Hexagonal NiCo5Ge3 from first principles

NiCo5Ge3 was derived from FeCo5Ge3 (P63/mcm) by replacing Fe by Ni.

PBEsol: plane-wave DFT (GPAW), gave the structure
PET-OMat-S: machine-learned potential, relaxed for itself
r2SCAN: meta-GGA DFT (VASP), at the PBEsol geometry

Computing times, on virtual CPUs of a shared Intel Xeon server
Method | k-points | One run
PBEsol (GPAW) | 6×6×7 | 6.5 min on 8 CPUs
r2SCAN (VASP) | 6×6×7 | not given
PET-OMat-S | n/a | under 1 s on 1 CPU
PBEsol+DMFT (w2dynamics) | 8×6×6 | not given
One run is the wall time to compute the 18-atom cell from scratch, at fixed geometry with those k-points, plus any analysis of its bands, orbitals and charges, which differs between methods. DMFT's k-points and times are for primitive cells, which can have fewer atoms, and one run covers its bands and all the iterations of its loop.

The density of states is a broadened average over interpolated bands, and can be 20% or more from the value at the Fermi level itself. Bulk NiCo5Ge3 was computed with parallel spins. At its relaxed geometry under PBEsol, one antiparallel start ends within 15 meV per magnetic atom, so the true order is left open.

The crystal is hexagonal (P63/mcm). Its primitive cell in POSCAR format:
NiCo5Ge3
1.0
6.8748 0 0
-3.4374 5.9538 0
0 0 4.9419
Ni Co Ge
2 10 6
Direct
0 0 0
0 0 0.5
0.3333 0.6667 0
0.6667 0.3333 0
0.6667 0.3333 0.5
0.3333 0.6667 0.5
0.321 0 0.25
0.679 0 0.75
0.321 0.321 0.75
0.679 0.679 0.25
0 0.321 0.25
0 0.679 0.75
0.6538 0 0.25
0.3462 0 0.75
0.6538 0.6538 0.75
0.3462 0.3462 0.25
0 0.6538 0.25
0 0.3462 0.75

Property | PBEsol | PET-OMat-S | r2SCAN
Formation energy (eV/atom) | −0.190 | −0.128 | n/a
Spin moment per atom (μB) | 0.19 | n/a | 0.28
Volume per atom (Å³) | 11.24 | 11.61 | n/a
Bulk modulus (GPa) | n/a | 191 | n/a
Density of states within 0.4 eV of E_F (states/eV per atom) | 1.09 | n/a | 0.78

It has no band gap in PBEsol, and the states at the Fermi level are mainly Co d. Dynamical mean-field theory (PBEsol+DMFT in w2dynamics; U = 7.3 eV and J = 0.88 eV on Co d; U = 8.5 eV and J = 0.93 eV on Ni d) describes the paramagnet at 600 K. Such results depend on U and J. The paramagnet is a Fermi liquid. It has a mass enhancement of 1.6 and no large unscreened d moment.

At 0 K, PET-OMat-S finds a vibration that is very soft or unstable.